Relaxed structures: In3PAsSb

Films of In3PAsSb with (010) faces were cut to different thicknesses. Each has the bulk's composition, and bare surfaces. Indices refer to the conventional cell of the ordered crystal (Cm). The in-plane lattice was held at the bulk's, and all atoms relaxed.

The (010) surface of In3PAsSb (Cm), 4.4 Å film, relaxed in r2SCAN (VASP):
12
Lattice="13.1267 0.0004 0 -0.0016 6.1802 0 0 0 15.2128" pbc="T T F"
Sb 4.351 1.785 5.961
As 8.812 1.77 6.292
P 13.09 1.774 6.482
In 6.63 2.912 7.186
In 2.095 2.881 7.258
In 10.963 2.786 7.414
In 4.399 5.876 7.799
In 0.065 6.002 8.026
In 8.657 5.971 7.955
P 6.526 4.863 8.73
As 2.247 4.859 8.921
Sb 10.914 4.875 9.252

The (010) surface of In3PAsSb (Cm), 4.4 Å film, relaxed in PBE (GPAW):
12
Lattice="13.2419 0.0002 0 -0.0017 6.2381 0 0 0 15.2128" pbc="T T F"
Sb 4.388 1.801 5.955
As 8.888 1.784 6.263
P 13.207 1.787 6.463
In 6.688 2.944 7.18
In 2.11 2.909 7.259
In 11.062 2.811 7.405
In 4.44 5.93 7.807
In 8.73 6.029 7.954
In 0.066 6.063 8.033
P 6.585 4.906 8.75
As 2.266 4.903 8.95
Sb 11.008 4.92 9.258

The (010) surface of In3PAsSb (Cm), 6.6 Å film, relaxed in r2SCAN (VASP):
18
Lattice="13.1267 0.0004 0 -0.0016 6.1802 0 0 0 17.4257" pbc="T T F"
Sb 4.387 1.508 6.142
As 8.715 1.517 6.302
P 0.02 1.529 6.396
In 10.973 2.708 6.886
In 2.068 2.904 6.922
In 6.646 2.991 6.943
In 4.43 0.172 8.713
In 8.608 0.308 8.713
In 0.093 0.354 8.713
As 2.183 4.859 8.713
P 6.574 4.858 8.713
Sb 10.932 4.856 8.713
In 10.973 2.708 10.54
In 2.068 2.904 10.504
In 6.646 2.991 10.482
P 0.02 1.529 11.03
As 8.715 1.517 11.124
Sb 4.387 1.508 11.284

The (010) surface of In3PAsSb (Cm), 6.6 Å film, relaxed in PBE (GPAW):
18
Lattice="13.2419 0.0002 0 -0.0017 6.2381 0 0 0 17.4257" pbc="T T F"
Sb 4.426 1.521 6.122
As 8.795 1.527 6.274
P 0.018 1.538 6.37
In 11.072 2.737 6.875
In 2.084 2.924 6.909
In 6.704 3.016 6.933
In 4.472 0.179 8.713
In 8.681 0.317 8.713
In 0.091 0.369 8.713
As 2.2 4.907 8.713
P 6.633 4.904 8.713
Sb 11.028 4.907 8.713
In 2.084 2.924 10.517
In 6.704 3.016 10.493
In 11.072 2.737 10.551
P 0.018 1.538 11.056
As 8.795 1.527 11.152
Sb 4.426 1.521 11.303

The (010) surface of In3PAsSb (Cm), 8.9 Å film, relaxed in r2SCAN (VASP):
24
Lattice="13.1267 0.0004 0 -0.0016 6.1802 0 0 0 19.6385" pbc="T T F"
Sb 4.38 1.55 6.068
As 8.733 1.514 6.3
P 0.01 1.516 6.43
In 10.973 2.664 7.032
In 2.065 2.835 7.06
In 6.65 2.899 7.082
In 4.422 0.014 8.476
In 8.621 0.189 8.6
In 0.085 0.268 8.658
As 2.168 4.793 8.797
P 6.578 4.792 8.776
Sb 10.941 4.777 8.838
Sb 4.378 1.687 10.801
As 8.732 1.703 10.842
P 0.016 1.702 10.863
In 2.057 3.279 11.039
In 6.648 3.358 10.98
In 10.985 3.105 11.163
In 4.409 5.753 12.607
In 8.627 5.925 12.578
In 0.086 5.989 12.557
P 6.573 4.607 13.209
As 2.169 4.604 13.339
Sb 10.943 4.64 13.571

The (010) surface of In3PAsSb (Cm), 8.9 Å film, relaxed in PBE (GPAW):
24
Lattice="13.2419 0.0002 0 -0.0017 6.2381 0 0 0 19.6385" pbc="T T F"
Sb 4.418 1.566 6.039
As 8.811 1.528 6.26
P 0.009 1.527 6.397
In 11.072 2.694 7.009
In 2.08 2.858 7.039
In 6.708 2.926 7.061
In 4.464 0.015 8.462
In 8.697 0.189 8.584
In 0.083 0.274 8.649
As 2.186 4.838 8.791
P 6.636 4.837 8.766
Sb 11.037 4.822 8.834
Sb 4.417 1.703 10.805
As 8.808 1.719 10.847
P 0.016 1.718 10.872
In 6.703 3.393 10.989
In 2.075 3.308 11.055
In 11.084 3.134 11.176
In 4.451 5.813 12.63
In 0.086 6.045 12.578
In 8.7 5.977 12.6
P 6.629 4.646 13.242
As 2.19 4.647 13.379
Sb 11.038 4.685 13.6
